Relaxed structures: LiCoO2

Hydrostatic pressure was applied to LiCoO2. The atoms and the lattice relaxed at each pressure.

LiCoO2 (R-3m), relaxed in WC (GPAW):
{"group": "R-3m", "cell": {"a": 2.831, "c": 13.942}, "sites": [["Co", "3b", 0, 0, 0.5], ["Li", "3a", 0, 0, 0], ["O", "6c", 0, 0, 0.2385]]}

LiCoO2 (R-3m), relaxed in revTPSS (VASP):
{"group": "R-3m", "cell": {"a": 2.82, "c": 13.918}, "sites": [["Co", "3b", 0, 0, 0.5], ["Li", "3a", 0, 0, 0], ["O", "6c", 0, 0, 0.2405]]}

LiCoO2 (R-3m), at 1.5 GPa, relaxed in PBEsol (Quantum ESPRESSO):
{"group": "R-3m", "cell": {"a": 2.808, "c": 13.749}, "sites": [["Co", "3b", 0, 0, 0.5], ["Li", "3a", 0, 0, 0], ["O", "6c", 0, 0, 0.2394]]}

LiCoO2 (R-3m), at 1.5 GPa, relaxed in WC (GPAW):
{"group": "R-3m", "cell": {"a": 2.824, "c": 13.871}, "sites": [["Co", "3b", 0, 0, 0.5], ["Li", "3a", 0, 0, 0], ["O", "6c", 0, 0, 0.2389]]}

LiCoO2 (R-3m), at 1.5 GPa, relaxed in PBE+U (SIESTA):
{"group": "R-3m", "cell": {"a": 2.835, "c": 14.156}, "sites": [["Co", "3b", 0, 0, 0.5], ["Li", "3a", 0, 0, 0], ["O", "6c", 0, 0, 0.2401]]}

LiCoO2 (R-3m), at 3 GPa, relaxed in PBEsol (Quantum ESPRESSO):
{"group": "R-3m", "cell": {"a": 2.803, "c": 13.692}, "sites": [["Co", "3b", 0, 0, 0.5], ["Li", "3a", 0, 0, 0], ["O", "6c", 0, 0, 0.2397]]}

LiCoO2 (R-3m), at 3 GPa, relaxed in WC (GPAW):
{"group": "R-3m", "cell": {"a": 2.818, "c": 13.805}, "sites": [["Co", "3b", 0, 0, 0.5], ["Li", "3a", 0, 0, 0], ["O", "6c", 0, 0, 0.2392]]}

LiCoO2 (R-3m), at 3 GPa, relaxed in PBE+U (SIESTA):
{"group": "R-3m", "cell": {"a": 2.828, "c": 14.076}, "sites": [["Co", "3b", 0, 0, 0.5], ["Li", "3a", 0, 0, 0], ["O", "6c", 0, 0, 0.2405]]}

LiCoO2 (R-3m), at 6 GPa, relaxed in PBEsol (Quantum ESPRESSO):
{"group": "R-3m", "cell": {"a": 2.791, "c": 13.566}, "sites": [["Co", "3b", 0, 0, 0.5], ["Li", "3a", 0, 0, 0], ["O", "6c", 0, 0, 0.2404]]}

LiCoO2 (R-3m), at 6 GPa, relaxed in WC (GPAW):
{"group": "R-3m", "cell": {"a": 2.807, "c": 13.68}, "sites": [["Co", "3b", 0, 0, 0.5], ["Li", "3a", 0, 0, 0], ["O", "6c", 0, 0, 0.2399]]}

LiCoO2 (R-3m), at 6 GPa, relaxed in revTPSS (VASP):
{"group": "R-3m", "cell": {"a": 2.795, "c": 13.667}, "sites": [["Co", "3b", 0, 0, 0.5], ["Li", "3a", 0, 0, 0], ["O", "6c", 0, 0, 0.2418]]}

LiCoO2 (R-3m), at 6 GPa, relaxed in PBE+U (SIESTA):
{"group": "R-3m", "cell": {"a": 2.815, "c": 13.949}, "sites": [["Co", "3b", 0, 0, 0.5], ["Li", "3a", 0, 0, 0], ["O", "6c", 0, 0, 0.2411]]}
